Relaxed structures: SrZn2Sb2

In SrZn2Sb2, one Sb atom in 12 was replaced by Ge or Se. All runs used one cell of 30 atoms, in which the atoms and the lattice relaxed.

SrZn2Sb2 (P-3m1), relaxed in r2SCAN:
{"group": "P-3m1", "cell": {"a": 4.509, "c": 7.731}, "sites": [["Sb", "2d", "1/3", "2/3", 0.2718], ["Sr", "1a", 0, 0, 0], ["Zn", "2d", "1/3", "2/3", 0.6334]]}

Ge substituting for Sb in SrZn2Sb2 (P-3m1), 1 in 12, relaxed in r2SCAN:
{"group": "P31m", "cell": {"a": 7.747, "c": 15.459}, "sites": [["Ge", "1a", 0, 0, 0.13], ["Sb", "1a", 0, 0, 0.6371], ["Sb", "2b", "1/3", "2/3", 0.1402], ["Sb", "2b", "1/3", "2/3", 0.6365], ["Sb", "3c", 0, 0.329, 0.3629], ["Sb", "3c", 0, 0.3347, 0.8665], ["Sr", "3c", 0, 0.6664, 0.4987], ["Sr", "3c", 0, 0.6725, 0.0056], ["Zn", "1a", 0, 0, 0.2961], ["Zn", "1a", 0, 0, 0.8182], ["Zn", "2b", "1/3", "2/3", 0.3171], ["Zn", "2b", "1/3", "2/3", 0.8178], ["Zn", "3c", 0, 0.3082, 0.1787], ["Zn", "3c", 0, 0.3335, 0.686]]}

Ge substituting for Sb in SrZn2Sb2 (P-3m1), 1 in 12, relaxed in PBEsol:
{"group": "P31m", "cell": {"a": 7.681, "c": 15.229}, "sites": [["Ge", "1a", 0, 0, 0.1274], ["Sb", "1a", 0, 0, 0.6359], ["Sb", "2b", "1/3", "2/3", 0.1401], ["Sb", "2b", "1/3", "2/3", 0.6355], ["Sb", "3c", 0, 0.3279, 0.3636], ["Sb", "3c", 0, 0.3345, 0.8677], ["Sr", "3c", 0, 0.6657, 0.4988], ["Sr", "3c", 0, 0.6715, 0.0057], ["Zn", "1a", 0, 0, 0.2954], ["Zn", "1a", 0, 0, 0.8183], ["Zn", "2b", "1/3", "2/3", 0.3185], ["Zn", "2b", "1/3", "2/3", 0.8178], ["Zn", "3c", 0, 0.3085, 0.178], ["Zn", "3c", 0, 0.3334, 0.686]]}

Se substituting for Sb in SrZn2Sb2 (P-3m1), 1 in 12, relaxed in r2SCAN:
{"group": "P31m", "cell": {"a": 7.845, "c": 15.229}, "sites": [["Sb", "1a", 0, 0, 0.6347], ["Sb", "2b", "1/3", "2/3", 0.1351], ["Sb", "2b", "1/3", "2/3", 0.6358], ["Sb", "3c", 0, 0.3311, 0.3607], ["Sb", "3c", 0, 0.334, 0.8654], ["Se", "1a", 0, 0, 0.1332], ["Sr", "3c", 0, 0.6644, 0.4995], ["Sr", "3c", 0, 0.6719, 0.0016], ["Zn", "1a", 0, 0, 0.3248], ["Zn", "1a", 0, 0, 0.8176], ["Zn", "2b", "1/3", "2/3", 0.3166], ["Zn", "2b", "1/3", "2/3", 0.8194], ["Zn", "3c", 0, 0.3326, 0.1824], ["Zn", "3c", 0, 0.3328, 0.6823]]}

Se substituting for Sb in SrZn2Sb2 (P-3m1), 1 in 12, relaxed in PBEsol:
{"group": "P31m", "cell": {"a": 7.779, "c": 14.98}, "sites": [["Sb", "1a", 0, 0, 0.634], ["Sb", "2b", "1/3", "2/3", 0.1345], ["Sb", "2b", "1/3", "2/3", 0.6351], ["Sb", "3c", 0, 0.3309, 0.3618], ["Sb", "3c", 0, 0.3342, 0.8664], ["Se", "1a", 0, 0, 0.1344], ["Sr", "3c", 0, 0.6646, 0.4994], ["Sr", "3c", 0, 0.672, 0.0017], ["Zn", "1a", 0, 0, 0.3206], ["Zn", "1a", 0, 0, 0.8183], ["Zn", "2b", "1/3", "2/3", 0.3179], ["Zn", "2b", "1/3", "2/3", 0.8202], ["Zn", "3c", 0, 0.3319, 0.1816], ["Zn", "3c", 0, 0.3327, 0.6816]]}
